Relaxed structures: AgTaO3

In AgTaO3, every Ag atom was replaced by Cu or Au. Each began in the structure of AgTaO3, and the atoms and the lattice relaxed within its symmetry.

AgTaO3 (R-3c), relaxed in HSE06 (our DFT code):
{"group": "R-3c", "cell": {"a": 5.531, "c": 13.756}, "sites": [["Ag", "6a", 0, 0, 0.25], ["O", "18e", 0, 0.448, 0.25], ["Ta", "6b", 0, 0, 0]]}

AgTaO3 (R-3c), relaxed in N12 (VASP):
{"group": "R-3c", "cell": {"a": 5.485, "c": 13.696}, "sites": [["Ag", "6a", 0, 0, 0.25], ["O", "18e", 0, 0.4424, 0.25], ["Ta", "6b", 0, 0, 0]]}

AgTaO3 (R-3c), relaxed in PBEsol+U (SIESTA):
{"group": "R-3c", "cell": {"a": 5.495, "c": 13.694}, "sites": [["Ag", "6a", 0, 0, 0.25], ["O", "18e", 0, 0.4356, 0.75], ["Ta", "6b", 0, 0, 0]]}

CuTaO3 (R-3c), relaxed in HSE06 (our DFT code):
{"group": "R-3c", "cell": {"a": 5.225, "c": 14.015}, "sites": [["Cu", "6a", 0, 0, 0.25], ["O", "18e", 0, 0.3915, 0.75], ["Ta", "6b", 0, 0, 0]]}

CuTaO3 (R-3c), relaxed in r2SCAN (our DFT code):
{"group": "R-3c", "cell": {"a": 5.193, "c": 14.131}, "sites": [["Cu", "6a", 0, 0, 0.25], ["O", "18e", 0, 0.3846, 0.75], ["Ta", "6b", 0, 0, 0]]}

CuTaO3 (R-3c), relaxed in N12 (VASP):
{"group": "R-3c", "cell": {"a": 5.174, "c": 14.002}, "sites": [["Cu", "6a", 0, 0, 0.25], ["O", "18e", 0, 0.3865, 0.75], ["Ta", "6b", 0, 0, 0]]}

CuTaO3 (R-3c), relaxed in PBEsol+U (SIESTA):
{"group": "R-3c", "cell": {"a": 5.23, "c": 13.879}, "sites": [["Cu", "6a", 0, 0, 0.25], ["O", "18e", 0, 0.389, 0.25], ["Ta", "6b", 0, 0, 0]]}

AuTaO3 (R-3c), relaxed in PBEsol (our DFT code):
{"group": "R-3c", "cell": {"a": 5.403, "c": 14.263}, "sites": [["Au", "6a", 0, 0, 0.25], ["O", "18e", 0, 0.4237, 0.25], ["Ta", "6b", 0, 0, 0]]}

AuTaO3 (R-3c), relaxed in r2SCAN (our DFT code):
{"group": "R-3c", "cell": {"a": 5.471, "c": 14.102}, "sites": [["Au", "6a", 0, 0, 0.25], ["O", "18e", 0, 0.4326, 0.75], ["Ta", "6b", 0, 0, 0]]}

AuTaO3 (R-3c), relaxed in N12 (VASP):
{"group": "R-3c", "cell": {"a": 5.44, "c": 14.011}, "sites": [["Au", "6a", 0, 0, 0.25], ["O", "18e", 0, 0.4341, 0.75], ["Ta", "6b", 0, 0, 0]]}

AuTaO3 (R-3c), relaxed in PBEsol+U (SIESTA):
{"group": "R-3c", "cell": {"a": 5.449, "c": 14.03}, "sites": [["Au", "6a", 0, 0, 0.25], ["O", "18e", 0, 0.4292, 0.75], ["Ta", "6b", 0, 0, 0]]}

AuTaO3 (R-3c), held on the lattice of AgTaO3, relaxed in HSE06 (our DFT code):
{"group": "R-3c", "cell": {"a": 5.532, "c": 13.756}, "sites": [["Au", "6a", 0, 0, 0.25], ["O", "18e", 0, 0.438, 0.25], ["Ta", "6b", 0, 0, 0]]}

AuTaO3 (R-3c), held on the lattice of AgTaO3, relaxed in PBEsol (our DFT code):
{"group": "R-3c", "cell": {"a": 5.477, "c": 13.803}, "sites": [["Au", "6a", 0, 0, 0.25], ["O", "18e", 0, 0.4239, 0.75], ["Ta", "6b", 0, 0, 0]]}

AuTaO3 (R-3c), held on the lattice of AgTaO3, relaxed in r2SCAN (our DFT code):
{"group": "R-3c", "cell": {"a": 5.522, "c": 13.763}, "sites": [["Au", "6a", 0, 0, 0.25], ["O", "18e", 0, 0.4334, 0.75], ["Ta", "6b", 0, 0, 0]]}

AuTaO3 (R-3c), held on the lattice of AgTaO3, relaxed in N12 (VASP):
{"group": "R-3c", "cell": {"a": 5.486, "c": 13.693}, "sites": [["Au", "6a", 0, 0, 0.25], ["O", "18e", 0, 0.4347, 0.75], ["Ta", "6b", 0, 0, 0]]}

AuTaO3 (R-3c), held on the lattice of AgTaO3, relaxed in PBEsol+U (SIESTA):
{"group": "R-3c", "cell": {"a": 5.495, "c": 13.695}, "sites": [["Au", "6a", 0, 0, 0.25], ["O", "18e", 0, 0.4286, 0.75], ["Ta", "6b", 0, 0, 0]]}
